Trigonal Hg2Be3S3Te2 from first principles

Hg2Be3S3Te2 was modelled from Cd2Zn3S3Te2 (R3m; itself made from ZnS by substitution) by replacing Cd by Hg, then replacing Zn by Be.

We optimised the atoms and lattice with plane-wave r2SCAN, keeping the symmetry. For comparison we relaxed it with PBEsol and the machine-learned potential MACE-MPA-0.

Computing times, on virtual CPUs of a shared AMD EPYC server
Method | k-points | One run
r2SCAN | 9×9×9 | 3.3 min on 1 CPU
PBEsol | 9×9×9 | 1.9 min on 1 CPU
r2SCAN+D3(BJ)-ATM | 9×9×9 | 99 s on 1 CPU
HSE06 | 9×9×9 | 93 s on 16 CPUs
MACE-MPA-0 | n/a | under 1 s on 1 CPU
One run is the wall time to compute the 10-atom cell from scratch, at fixed geometry with those k-points, plus any analysis of its bands, orbitals and charges, which differs between methods.

A machine-learned potential finds that this structure, once disturbed, distorts and gains at least 48 meV per atom. The formation energy's elemental references include the S8 molecule. The density of states is a broadened average over interpolated bands, and can be 20% or more from the value at the Fermi level itself.

Formation energy (eV/atom): r2SCAN gives −0.446, PBEsol gives −0.370, MACE-MPA-0 gives −0.342
Volume per atom (Å³): r2SCAN gives 21.96, PBEsol gives 21.30, MACE-MPA-0 gives 22.02
Bulk modulus (GPa): MACE-MPA-0 gives 50
Density of states at E_F (states/eV per atom): r2SCAN gives 0.04, PBEsol gives 0.11

It has no band gap in r2SCAN.

At 0 K, r2SCAN finds no imaginary vibration at the zone centre, though MACE-MPA-0 finds a vibration that is very soft or unstable.

The crystal is trigonal (R3m). Its primitive cell in fractional coordinates:
a, b, c = 3.911, 3.911, 16.728 Å; α, β, γ = 90°, 96.71°, 120°
S 0.8283 0.9141 0.7424
S 0.5522 0.7761 0.3284
S 0.113 0.0565 0.1695
Be 0.5194 0.2597 0.7792
Be 0.7449 0.8724 0.6173
Be 0.4701 0.7351 0.2052
Hg 0.9328 0.4664 0.3991
Hg 0.0138 0.0069 0.0207
Te 0.616 0.308 0.924
Te 0.0428 0.5214 0.5642